Relaxed structures: Ag4Sn2S2Te3Se

In Ag4Sn2S2Te3Se, every Sn atom was replaced by Ti, Ge or Pb. Each began in the structure of Ag4Sn2S2Te3Se, and the atoms and the lattice relaxed within its symmetry.

Ag4Sn2S2Te3Se (P1), relaxed in PBEsol (our DFT code):
12
Lattice="6.5226 -3.6685 -0.0116 6.5536 3.7222 -0.0083 -0.0109 0.003 6.9996" pbc="T T T"
Sn 6.609 -1.189 0.035
Ag 4.555 2.346 0.072
Ag 8.485 2.505 0.091
Se 8.719 -2.367 0.791
Te 4.323 -2.418 0.88
S 6.563 1.154 0.965
Ag 8.44 -2.344 3.355
Sn 6.539 1.193 3.53
Ag 4.595 -2.358 3.593
Te 10.786 -1.24 4.348
Te 2.205 -1.202 4.379
S 6.566 -1.136 4.473

Ag4Sn2S2Te3Se (P1), relaxed in vdW-DF2 (VASP):
12
Lattice="6.912 -3.8653 -0.012 6.9498 3.9307 -0.0064 -0.0102 0.0052 7.37" pbc="T T T"
Sn 7.002 -1.218 0.038
Ag 4.841 2.536 0.063
Ag 9.025 2.697 0.1
Se 9.196 -2.422 0.813
Te 4.626 -2.494 0.923
S 6.965 1.188 1.05
Ag 8.957 -2.525 3.53
Sn 6.926 1.229 3.719
Ag 4.849 -2.528 3.795
Te 4.552 2.506 4.572
Te 9.236 2.606 4.593
S 6.957 -1.165 4.739

Ag4Sn2S2Te3Se (P1), relaxed in HSE06 (our DFT code):
12
Lattice="6.6601 -3.7497 -0.0084 6.689 3.7998 -0.0055 -0.0079 0.0028 7.0325" pbc="T T T"
Sn 6.735 -1.192 0.055
Ag 4.674 2.449 0.071
Ag 8.663 2.621 0.099
Te 4.456 -2.412 0.85
Se 8.841 -2.338 0.765
S 6.71 1.117 1.019
Ag 8.613 -2.458 3.392
Ag 4.701 -2.462 3.618
Sn 6.673 1.187 3.566
Te 4.397 2.413 4.342
Te 8.897 2.497 4.358
S 6.703 -1.11 4.542

Ag4Sn2S2Te3Se (P1), relaxed in LDA (CP2K):
12
Lattice="6.4631 -3.6363 -0.0128 6.4972 3.6957 -0.0085 -0.0116 0.0039 6.9607" pbc="T T T"
Sn 6.561 -1.167 0.037
Ag 4.5 2.307 0.08
Ag 8.409 2.488 0.092
Se 8.639 -2.351 0.788
Te 4.297 -2.396 0.866
S 6.506 1.154 0.962
Ag 8.36 -2.305 3.33
Sn 6.48 1.176 3.51
Ag 4.555 -2.325 3.568
Te 2.172 -1.191 4.35
Te 4.234 2.411 4.333
S 6.506 -1.126 4.452

Ag4Ti2S2Te3Se (P1), relaxed in r2SCAN (our DFT code):
12
Lattice="6.3427 -3.567 -0.0544 6.3714 3.6169 -0.0078 -0.0336 0.0439 7.0769" pbc="T T T"
Ti 6.46 -0.989 0.091
Se 8.335 -2.266 0.721
Te 4.344 -2.32 0.765
S 6.388 1.064 1.216
Ag 8.079 -2.122 3.305
Ag 4.537 -2.159 3.499
Ti 6.343 0.978 3.571
Te 4.273 2.333 4.32
Te 8.361 2.415 4.304
S 6.381 -1 4.806
Ag 8.187 2.403 7.047
Ag 4.402 2.217 7.066

Ag4Ti2S2Te3Se (P1), relaxed in HSE06 (our DFT code):
12
Lattice="6.4159 -3.6053 -0.0441 6.4405 3.648 -0.0058 -0.0256 0.0352 7.061" pbc="T T T"
Ti 6.524 -0.981 0.039
Ag 4.451 2.261 0.035
Ag 8.376 2.441 0.025
Se 8.381 -2.22 0.719
Te 4.434 -2.287 0.778
S 6.461 1.062 1.173
Ag 8.265 -2.233 3.353
Ag 4.513 -2.252 3.547
Ti 6.411 0.962 3.526
Te 4.365 2.292 4.323
Te 8.409 2.364 4.315
S 6.451 -1.02 4.736

Ag4Ti2S2Te3Se (P1), relaxed in HISS (our DFT code):
12
Lattice="6.4073 -3.6174 -0.0392 6.4322 3.6606 -0.0056 -0.0225 0.0303 7.0357" pbc="T T T"
Ti 6.516 -0.984 0.021
Ag 8.373 2.477 0.045
Ag 4.442 2.298 0.056
Se 8.36 -2.206 0.716
Te 4.436 -2.275 0.781
S 6.454 1.051 1.154
Ag 8.275 -2.28 3.357
Ti 6.402 0.966 3.502
Ag 4.493 -2.292 3.555
Te 4.367 2.282 4.313
Te 8.388 2.354 4.308
S 6.445 -1.016 4.697

Ag4Ti2S2Te3Se (P1), relaxed in LDA (CP2K):
12
Lattice="6.0349 -3.4423 0.0432 6.0476 3.4642 0.0198 0.036 -0.0246 6.8428" pbc="T T T"
Ti 6.123 -1.056 0.427
Te 10.012 1.028 0.719
Se 2.013 1.059 0.682
S 6.035 0.964 1.501
Ag 7.547 -1.9 3.149
Ag 4.628 -1.877 3.23
Ti 6.062 0.96 3.816
Te 2.082 -1.013 4.103
Te 10.029 -1 4.159
S 6.129 -1.016 4.955
Ag 4.517 1.811 6.663
Ag 7.528 2.029 6.697

Ag4Ge2S2Te3Se (P1), relaxed in r2SCAN (our DFT code):
12
Lattice="6.4897 -3.6496 -0.0022 6.5242 3.7096 -0.0031 -0.0033 -0.0007 6.7771" pbc="T T T"
Ge 6.583 -1.081 0.09
Ag 4.694 2.427 0.056
Ag 8.374 2.604 0.144
Se 8.569 -2.153 0.659
Te 4.423 -2.249 0.77
S 6.564 1.022 1.064
Ag 8.271 -2.432 3.246
Ag 4.642 -2.434 3.521
Ge 6.499 1.081 3.477
Te 4.328 2.238 4.109
Te 8.593 2.346 4.165
S 6.531 -1.011 4.454

Ag4Ge2S2Te3Se (P1), relaxed in HSE06 (our DFT code):
12
Lattice="6.5416 -3.6757 -0.0027 6.5718 3.7279 0.0018 -0.0011 0.0043 6.7518" pbc="T T T"
Ge 6.626 -1.087 0.092
Ag 4.708 2.45 0.073
Ag 8.459 2.625 0.144
Se 8.606 -2.159 0.654
Te 4.471 -2.253 0.754
S 6.611 1.01 1.067
Ag 8.371 -2.45 3.259
Ag 4.66 -2.457 3.514
Ge 6.551 1.079 3.462
Te 4.389 2.239 4.091
Te 8.643 2.339 4.135
S 6.58 -1.006 4.443

Ag4Ge2S2Te3Se (P1), relaxed in HISS (our DFT code):
12
Lattice="6.5266 -3.6706 -0.0031 6.5603 3.7293 0.0026 -0.0009 0.0055 6.698" pbc="T T T"
Ge 6.613 -1.069 0.082
Ag 4.675 2.461 0.092
Ag 8.448 2.647 0.152
Se 8.573 -2.134 0.642
Te 4.477 -2.228 0.737
S 6.598 1.002 1.06
Ag 8.366 -2.459 3.246
Ge 6.539 1.069 3.425
Ag 4.647 -2.468 3.494
Te 4.397 2.222 4.052
Te 8.614 2.32 4.095
S 6.57 -0.991 4.407

Ag4Ge2S2Te3Se (P1), relaxed in LDA (CP2K):
12
Lattice="6.3196 -3.5628 -0.0084 6.3555 3.6255 -0.0077 -0.0089 0.0007 6.7252" pbc="T T T"
Ge 6.423 -1.072 0.076
Ag 4.48 2.275 0.077
Ag 8.156 2.467 0.112
Se 8.37 -2.197 0.684
Te 4.281 -2.26 0.763
S 6.375 1.025 1.032
Ag 8.085 -2.28 3.221
Ge 6.34 1.081 3.433
Ag 4.528 -2.299 3.46
Te 4.209 2.268 4.102
Te 8.406 2.363 4.131
S 6.365 -0.993 4.405

Ag4Pb2S2Te3Se (P1), relaxed in vdW-DF2 (VASP):
12
Lattice="6.9572 -3.8524 -0.2132 6.9893 3.9063 0.1293 -0.0467 0.3284 7.6639" pbc="T T T"
Ag 4.734 2.479 0.214
Ag 9.127 2.634 0.213
Te 11.573 1.311 1.022
Se 2.418 1.251 1.06
S 6.972 1.426 1.081
Ag 9.1 -2.265 3.513
Ag 4.733 -2.289 3.738
Pb 6.954 1.476 3.799
S 6.955 -1.143 4.519
Te 11.41 -1.095 4.8
Te 2.416 -1.059 4.906
Pb 7.064 -0.824 7.459

Ag4Pb2S2Te3Se (P1), relaxed in r2SCAN (our DFT code):
12
Lattice="6.6794 -3.7309 -0.0166 6.7241 3.809 -0.0055 -0.0115 0.0102 7.2203" pbc="T T T"
Ag 4.615 2.392 0.084
Ag 8.763 2.542 0.127
S 6.722 1.247 0.917
Se 2.301 1.269 0.87
Te 11.129 1.3 0.966
Ag 8.704 -2.365 3.448
Pb 6.701 1.282 3.596
Ag 4.647 -2.367 3.731
S 6.727 -1.194 4.514
Te 11.011 -1.189 4.526
Te 2.28 -1.167 4.577
Pb 6.766 -1.233 7.206

Ag4Pb2S2Te3Se (P1), relaxed in HSE06 (our DFT code):
12
Lattice="6.7173 -3.7701 -0.0072 6.7434 3.8148 -0.0094 -0.0091 -0.0003 7.1747" pbc="T T T"
Pb 6.788 -1.273 0.029
Ag 4.662 2.405 0.079
Ag 8.756 2.565 0.097
Se 8.977 -2.448 0.829
Te 11.174 1.311 0.915
S 6.752 1.176 0.958
Ag 8.727 -2.42 3.457
Pb 6.735 1.267 3.614
Ag 4.718 -2.425 3.695
Te 11.098 -1.264 4.472
Te 2.295 -1.224 4.498
S 6.765 -1.172 4.552

Ag4Pb2S2Te3Se (P1), relaxed in HISS (our DFT code):
12
Lattice="6.6959 -3.7593 -0.0041 6.721 3.8023 -0.0107 -0.008 -0.0037 7.1302" pbc="T T T"
Pb 6.762 -1.27 0.037
Ag 4.665 2.398 0.078
Ag 8.711 2.57 0.094
Se 8.935 -2.418 0.814
Te 4.425 -2.482 0.904
S 6.735 1.141 0.972
Ag 8.683 -2.421 3.441
Pb 6.714 1.259 3.599
Ag 4.719 -2.429 3.672
Te 4.378 2.477 4.438
Te 2.279 -1.239 4.457
S 6.743 -1.145 4.549

Ag4Pb2S2Te3Se (P1), relaxed in LDA (CP2K):
12
Lattice="6.5177 -3.6399 -0.0258 6.5598 3.7134 -0.0002 -0.0135 0.0226 7.0994" pbc="T T T"
Ag 4.484 2.294 0.1
Ag 8.532 2.468 0.112
Se 2.267 1.198 0.892
S 6.553 1.248 0.897
Te 10.849 1.25 0.936
Ag 8.489 -2.267 3.389
Pb 6.534 1.248 3.529
Ag 4.54 -2.283 3.632
S 6.558 -1.177 4.42
Te 2.234 -1.116 4.503
Te 10.738 -1.135 4.468
Pb 6.622 -1.179 7.08

Ag4Pb2S2Te3Se (P1), held on the lattice of Ag4Sn2S2Te3Se, relaxed in PBEsol (our DFT code):
12
Lattice="6.5223 -3.6687 -0.0119 6.5533 3.7225 -0.0083 -0.011 0.0033 7.0002" pbc="T T T"
S 6.175 1.041 0.785
Se 1.708 0.771 1.071
Te 9.923 0.445 1.494
Ag 9.181 -1.755 3.16
Ag 4.9 -1.92 3.317
Pb 7.223 1.484 3.292
S 6.936 -1.008 4.279
Te 11.243 -0.748 4.591
Te 3.166 -0.294 4.99
Pb 5.98 -1.483 6.845
Ag 8.143 2.095 6.796
Ag 3.799 1.716 6.898

Ag4Pb2S2Te3Se (P1), held on the lattice of Ag4Sn2S2Te3Se, relaxed in LDA (CP2K):
12
Lattice="6.4624 -3.6366 -0.0134 6.4963 3.6957 -0.0084 -0.0118 0.0047 6.9617" pbc="T T T"
S 6.098 1.009 0.818
Se 1.67 0.77 1.062
Te 9.841 0.477 1.428
Ag 9.1 -1.71 3.137
Ag 4.874 -1.881 3.275
Pb 7.14 1.455 3.31
S 6.892 -0.99 4.277
Te 11.2 -0.727 4.572
Te 3.106 -0.313 4.915
Pb 5.95 -1.469 6.84
Ag 8.026 2.083 6.753
Ag 3.775 1.684 6.859
